Cd3Pb3S2Se4 (P3m1)

Cd3Pb3S2Se4 was built from Cd3Zn3S2Se4 (P3m1; itself made from CdSe by substitution) by replacing Zn by Pb.

How was it computed?
Structure relaxed by HSE06 in the program VASP. Relaxed separately: r2SCAN (VASP).

Computing times, on virtual CPUs of a shared Intel Xeon server
Method | k-points | One run
HSE06 (VASP) | 4×4×1 | 7.4 min on 8 CPUs
r2SCAN (VASP) | 7×7×1 | 5.8 min on 2 CPUs
M11 (VASP) | 4×4×1 | 7.9 min on 8 CPUs
One run is the wall time to compute the 12-atom cell from scratch, at fixed geometry with those k-points, plus any analysis of its bands, orbitals and charges, which differs between methods. Semilocal runs correct the energies, forces and stresses of HSE06 (VASP) for a coarse k-mesh, and a single run's time leaves them out.

An atom moved by 0.9 Å as the cell relaxed, so its bonds may not be those that it was built with. A machine-learned potential finds that this structure, once disturbed, distorts and gains at least 50 meV per atom. Spin-orbit coupling is left out of the properties listed below, though the crystal holds Pb. The formation energy's elemental references include the S8 molecule. The HSE06 k-mesh is coarse, which can put its gap about 0.05 eV off.

Where are the atoms?
The crystal is trigonal (P3m1). Its primitive cell in POSCAR format:
Cd3Pb3S2Se4
1.0
4.3328 0 0
-2.1664 3.7523 0
0 0 24.0216
S Pb Se Cd
2 3 4 3
Direct
0.3333 0.6667 0.4635
0.3333 0.6667 0.7937
0.3333 0.6667 0.3351
0.6667 0.3333 0.5157
0.3333 0.6667 0.9921
0.6667 0.3333 0.2766
0.3333 0.6667 0.1268
0.6667 0.3333 0.6491
0.6667 0.3333 0.9333
0.6667 0.3333 0.1626
0.3333 0.6667 0.6849
0.6667 0.3333 0.8183

What does the calculation predict?
Property | HSE06 | r2SCAN
Band gap (eV) | 1.78 | 1.39
Formation energy (eV/atom) | −0.550 | −0.591
Volume per atom (Å³) | 32.54 | 32.35
Harmonic-mean electron mass (m_e) | n/a | 0.866

In HSE06 the gap is indirect. M11 typically makes a semiconductor's gap 4.2 eV too wide. The hybrid M11 in the program VASP disagrees on the band gap, giving 5.86 eV. N12 in the program VASP disagrees on the harmonic-mean electron mass, giving 0.331 m_e. TASK in the program GPAW has no result, as it didn't converge within the allowed steps. mBJ in the program VASP has no result, as it failed a test of convergence.

What is known of its stability?
At 0 K, the machine-learned potential SevenNet-0 finds a vibration that is very soft or unstable.